Triclinic La3Y3TaNbS14 from first principles

This crystal was modelled from La3Y3Ta2O14 (Pm; itself made from La3NbO7 by substitution) by replacing 50% of the Ta by Nb in an ordered pattern, then replacing O by S.

We optimised the atoms and lattice with plane-wave PBEsol in VASP. We then ran the hybrid HSE06@PBE (GPAW) on the result. For comparison we relaxed it with the machine-learned potential MACE-MPA-0.

Computing times, on virtual CPUs of a shared server
Method | k-points | One run
PBEsol (VASP) | 3×2×3 | not given
revTPSS (VASP) | 3×2×3 | not given
HSE06@PBE (GPAW) | 2×1×2 | 4.2 min on 8 CPUs
MACE-MPA-0 | n/a | under 1 s on 1 CPU
One run is the wall time to compute the 22-atom cell from scratch, at fixed geometry with those k-points, plus any analysis of its bands, orbitals and charges, which differs between methods.

The formation energy's elemental references include the S8 molecule.

The crystal is triclinic (P1). Its primitive cell in fractional coordinates:
a, b, c = 7.719, 8.937, 7.741 Å; α, β, γ = 89.67°, 111.67°, 89.67°
S 0.6046 0.5053 0.5746
S 0.3943 0.0111 0.3881
S 0.0789 0.4871 0.8447
S 0.8945 0.9851 0.1855
S 0.8217 0.5106 0.1171
S 0.1534 0.0122 0.8912
S 0.2016 0.6819 0.4919
S 0.8264 0.184 0.5252
S 0.41 0.7115 0.1575
S 0.5956 0.1993 0.8305
S 0.194 0.2911 0.4798
S 0.825 0.7899 0.5488
S 0.5601 0.8172 0.815
S 0.4305 0.3011 0.1701
Y 0.5194 0.0097 0.084
Y 0.1146 0.9866 0.5381
Y 0.9164 0.4917 0.4817
La 0.4462 0.5027 0.8666
La 0.032 0.2534 0.0735
La 0.9545 0.7571 0.954
Nb 0.4888 0.759 0.4725
Ta 0.5373 0.2524 0.5097

Method | Band gap (eV) | Formation energy (eV/atom) | Volume per atom (Å³) | Bulk modulus (GPa)
PBEsol | 0.98 | −1.745 | 22.55 | n/a
HSE06@PBE | 2.11 | n/a | n/a | n/a
MACE-MPA-0 | n/a | −1.693 | 23.87 | 55

In PBEsol the gap is nearly direct; the valence edge is mainly S p.

At 0 K, MACE-MPA-0 finds no imaginary vibration at the zone centre.